MnCu3O4 (Fmmm)

This crystal was modelled from CuO (C2/c) by replacing 25% of the Cu by Mn in an ordered pattern.

The geometry is from r2SCAN (our DFT code, 500 eV cutoff) under symmetry constraints. Values from the hybrid HSE06 (our DFT code) and PBEsol (our DFT code) follow a separate relaxation.

Computing times, on virtual CPUs of a shared Intel Xeon server
Method | k-points | One run
r2SCAN (our DFT code) | 9×9×9 | 2.6 min on 1 CPU
r2SCAN (VASP) | 9×9×9 | not given
PBEsol (our DFT code) | 9×9×9 | 2 min on 1 CPU
rMS-RPBEl (VASP) | 9×9×9 | not given
r2SCAN (our DFT code, second run) | 9×9×9 | 1.7 min on 4 CPUs
HSE06 (our DFT code) | 7×7×7 | 60 s on 8 CPUs
One run is the wall time to compute the 8-atom cell from scratch, at fixed geometry with those k-points, plus any analysis of its bands, orbitals and charges, which differs between methods.

r2SCAN tends to overstate a metal's moments. The formation energy's elemental references include antiferromagnetic fcc Mn. HSE06 tends to make a metal's bands too wide and its moments too large, so a GGA is often nearer to measurement. The density of states is a broadened average over interpolated bands, and can be 20% or more from the value at the Fermi level itself. Bulk MnCu3O4 was computed with parallel spins. At its relaxed geometry under PBEsol, one antiparallel start ends about 55 meV per magnetic atom higher, and no other order was tried. That test may not hold for r2SCAN, which finds much larger moments.

data_MnCu3O4
_symmetry_space_group_name_H-M 'Fmmm'
_symmetry_Int_Tables_number 69
_cell_length_a 5.728
_cell_length_b 5.907
_cell_length_c 10.458
_cell_angle_alpha 90
_cell_angle_beta 90
_cell_angle_gamma 90
loop_
_atom_site_label
_atom_site_fract_x
_atom_site_fract_y
_atom_site_fract_z
O1 0.2436 0 0.1236
Mn1 0 0 0
Cu1 0 0 0.5
Cu2 0.25 0.25 0.25

Property | r2SCAN | HSE06 | PBEsol
Formation energy (eV/atom) | −1.034 | n/a | n/a
Spin moment per atom (μB) | 0.75 | 0.50 | 0.43
Volume per atom (Å³) | 11.06 | n/a | n/a
Density of states within 0.4 eV of E_F (states/eV per atom) | 0.32 | 0.19 | 0.53

It has no band gap in r2SCAN, and the states at the Fermi level are mainly Cu d. It has none in HSE06 either. In VASP, r2SCAN gives a spin moment per atom of 0.64 μB and a density of states within 0.4 eV of E_F of 0.47 states/eV per atom. PBEsol+DMFT in the program w2dynamics has no result, as it moved more charge than its fixed density allows.

At 0 K, the machine-learned potential SevenNet-l3i5 finds no imaginary vibration in a supercell of 64 atoms.